Relaxed structures: YTaO4

The amount of Ti in YTaO4 was varied, by putting it in place of one Y atom in cells of 48 and 24 atoms. In each cell the atoms and the lattice relaxed.

YTaO4 (C2/c), relaxed in PBE (VASP):
{"group": "C2/c", "cell": {"a": 7.029, "b": 11.074, "c": 5.095, "beta": 130.58}, "sites": [["O", "8f", 0.1572, 0.2091, 0.6593], ["O", "8f", 0.2438, 0.0317, 0.2135], ["Ta", "4e", 0, 0.1011, 0.75], ["Y", "4e", 0, 0.3682, 0.25]]}

Ti substituting for Y in YTaO4 (C2/c), 12.5% Ti, spin-polarized, relaxed in PBE (VASP):
{"group": "C2", "cell": {"a": 15.592, "b": 11.017, "c": 7.715, "beta": 116.68}, "sites": [["O", "4c", 0.0026, 0.0244, 0.7438], ["O", "4c", 0.0059, 0.5328, 0.2386], ["O", "4c", 0.0233, 0.2706, 0.3201], ["O", "4c", 0.0243, 0.7759, 0.8309], ["O", "4c", 0.1008, 0.85, 0.559], ["O", "4c", 0.1012, 0.3536, 0.056], ["O", "4c", 0.1171, 0.094, 0.1319], ["O", "4c", 0.1196, 0.5951, 0.6382], ["O", "4c", 0.1269, 0.0918, 0.6112], ["O", "4c", 0.1317, 0.5951, 0.1147], ["O", "4c", 0.1391, 0.8588, 0.1871], ["O", "4c", 0.1516, 0.3532, 0.6946], ["O", "4c", 0.2261, 0.271, 0.432], ["O", "4c", 0.2267, 0.7745, 0.9353], ["O", "4c", 0.244, 0.0328, 0.0105], ["O", "4c", 0.2468, 0.5305, 0.5154], ["Ta", "2a", 0, 0.463, 0], ["Ta", "2b", 0, 0.9612, 0.5], ["Ta", "4c", 0.1242, 0.1605, 0.3726], ["Ta", "4c", 0.1246, 0.6657, 0.8757], ["Ta", "4c", 0.2459, 0.9613, 0.2441], ["Ti", "2a", 0, 0.9244, 0], ["Y", "2b", 0, 0.4306, 0.5], ["Y", "4c", 0.1241, 0.6961, 0.3742], ["Y", "4c", 0.1242, 0.1927, 0.8753], ["Y", "4c", 0.2497, 0.93, 0.7496]]}

Ti substituting for Y in YTaO4 (C2/c), 25% Ti, spin-polarized, relaxed in PBE (VASP):
24
Lattice="0.1933 -5.4633 3.8296 0.1933 5.4633 3.8296 -6.9394 0 0.0146" pbc="T T T"
O -5.976 -0.394 0.898
Ta -0.8 1.105 0.965
O -2.601 -0.319 1.101
O -0.978 -2.236 2.523
O -4.543 3.132 2.57
O -0.599 0.343 2.75
Ti -5.927 -1.487 2.885
Ta -2.457 -1.122 2.878
Y -2.457 4.015 2.878
O -4.315 0.343 3.005
O -3.937 -2.236 3.232
O -0.372 3.132 3.185
O -6.182 -3.133 4.35
O -2.7 2.317 4.491
O -2.314 -0.319 4.655
Y -4.118 -4.025 4.801
Ta -4.115 1.105 4.791
Y -0.604 1.439 4.784
O -5.878 -0.394 4.872
O -2.021 -3.146 5.094
O -5.479 2.33 5.249
O -3.96 0.325 6.589
Ta -5.734 -1.103 6.715
O -0.568 0.325 6.825

Ti substituting for Y in YTaO4 (C2/c), 25% Ti, spin-polarized, relaxed in r2SCAN (VASP):
24
Lattice="0.1869 -5.4079 3.7991 0.1869 5.4079 3.7991 -6.9197 0 0.0251" pbc="T T T"
O -5.95 -0.385 0.89
Ta -0.791 1.111 0.963
O -2.596 -0.309 1.109
O -0.982 -2.23 2.513
O -4.53 3.086 2.57
O -0.574 0.325 2.723
Ti -5.915 -1.441 2.871
Ta -2.455 -1.133 2.859
Y -2.455 3.983 2.859
O -4.336 0.325 2.995
O -0.379 3.086 3.148
O -3.927 -2.23 3.204
O -6.164 -3.088 4.331
O -2.701 2.305 4.465
O -2.314 -0.309 4.609
Y -4.111 -3.99 4.766
Ta -4.118 1.111 4.754
Y -0.611 1.418 4.75
O -5.879 -0.385 4.853
O -2.022 -3.103 5.052
O -5.478 2.32 5.211
O -3.957 0.319 6.531
Ta -5.728 -1.107 6.67
O -0.578 0.319 6.785
